Zr3Rh2AuAl3 (P-62m)

The starting structure is a calculated one from the Open Quantum Materials Database.

Method
Our DFT code relaxed the cell in r2SCAN, with our DFT code's soft PAW datasets, plane waves to 500 eV, Gaussian smearing of 0.1 eV. A copy was also relaxed with the hybrid HSE06 (our DFT code) and PBEsol (our DFT code).

Computing times, on virtual CPUs of a shared AMD EPYC server
Method | k-points | One run
r2SCAN (our DFT code) | 5×5×9 | 56 s on 1 CPU
PBEsol (our DFT code) | 5×5×9 | 29 s on 1 CPU
SCAN (VASP) | 5×5×9 | not given
rMS-RPBEl (VASP) | 5×5×9 | not given
HSE06 (our DFT code) | 5×5×9 | 75 s on 6 CPUs
One run is the wall time to compute the 9-atom cell from scratch, at fixed geometry with those k-points, plus any analysis of its bands, orbitals and charges, which differs between methods.

The resistivity is only the part that phonons cause in a perfect, ordered crystal, by the Boltzmann equation with harmonic phonons and no thermal expansion. In tests, half of 74 compounds measured 1.1 to 2 times r2SCAN's value, or 1.2 to 2.1 times PBEsol's, in part from their defects. A quarter measured more, carbides often several times as much, and a few about a third less than was computed. Spin-orbit coupling is left out, and can matter with Au: in tests with Ta, W, Re, Ir and Pt, leaving it out put the resistivity 4 to 36% low. The mean over directions is the inverse of the mean conductivity, and is near a polycrystal's value. HSE06 tends to make a metal's bands too wide and its moments too large, so a GGA is often nearer to measurement.

Structure
{"space_group": "P-62m (No. 189)", "abc_angstrom": [7.264, 7.264, 3.478], "angles": [90, 90, 120], "sites": [["Al", "3g", 0, 0.7308, 0.5], ["Zr", "3f", 0, 0.4046, 0], ["Rh", "2d", 0.3333, 0.6667, 0.5], ["Au", "1a", 0, 0, 0]]}

Properties
Method | Formation energy (eV/atom) | Volume per atom (Å³) | Resistivity from phonons at 300 K (mean over directions), in μΩ cm | Bulk modulus (GPa)
r2SCAN | −0.837 | 17.66 | 30.6 | n/a
HSE06 | −0.918 | 17.53 | n/a | n/a
PBEsol | −0.786 | 17.33 | 36.3 | 155

It has no band gap in r2SCAN, and the states at the Fermi level are mainly Zr d and Rh d. It has none in HSE06 either.

Stability
At 0 K, r2SCAN finds no imaginary vibration in a supercell of 144 atoms.